Trigonal Ti2MoCrN4 from first principles

This crystal was derived from W2MoRuN4 (P3m1; itself made from MoN by substitution) by replacing W by Ti, then replacing Ru by Cr.

Method
Structure relaxed by r2SCAN in a DFT program. Also run on that structure: the hybrid HSE06. Relaxed separately: PBEsol and the machine-learned potential PET-OMat-S.

Computing times, on virtual CPUs of a shared Intel Xeon (Granite Rapids) server
Method | k-points | One run
r2SCAN | 15×15×4 | 2.1 min on 4 CPUs
PBEsol | 15×15×4 | 2 min on 4 CPUs
HSE06 | 9×9×2 | 3.7 min on 8 CPUs
PET-OMat-S | n/a | under 1 s on 1 CPU
One run is the wall time to compute the 8-atom cell from scratch, at fixed geometry with those k-points, plus any analysis of its bands, orbitals and charges, which differs between methods.

r2SCAN tends to overstate a metal's moments. The density of states is a broadened average over interpolated bands, and can be 20% or more from the value at the Fermi level itself. The spins were started parallel, and another order may lie lower.

Structure
data_Ti2MoCrN4
_symmetry_space_group_name_H-M 'P3m1'
_symmetry_Int_Tables_number 156
_cell_length_a 2.839
_cell_length_b 2.839
_cell_length_c 10.744
_cell_angle_alpha 90
_cell_angle_beta 90
_cell_angle_gamma 120
loop_
_atom_site_label
_atom_site_fract_x
_atom_site_fract_y
_atom_site_fract_z
N1 0.3333 0.6667 0.373
N2 0.6667 0.3333 0.6177
N3 0.6667 0.3333 0.8726
N4 0.3333 0.6667 0.1401
Mo1 0 0 0.0033
Cr1 0 0 0.2525
Ti1 0 0 0.7453
Ti2 0 0 0.4955

Properties
Formation energy (eV/atom): r2SCAN gives −1.034, PBEsol gives −1.109, PET-OMat-S gives −0.997
Spin moment per atom (μB): r2SCAN gives 0.19, HSE06 gives 0.45, PBEsol gives 0.04
Volume per atom (Å³): r2SCAN gives 9.38, PBEsol gives 9.14, PET-OMat-S gives 9.39
Bulk modulus (GPa): PET-OMat-S gives 294
Density of states at E_F (states/eV per atom): r2SCAN gives 0.48, PBEsol gives 0.62

It has no band gap in r2SCAN, and the states at the Fermi level are mainly Cr d and Ti d.

Stability
At 0 K, PET-OMat-S finds no imaginary vibration in a supercell of 32 atoms.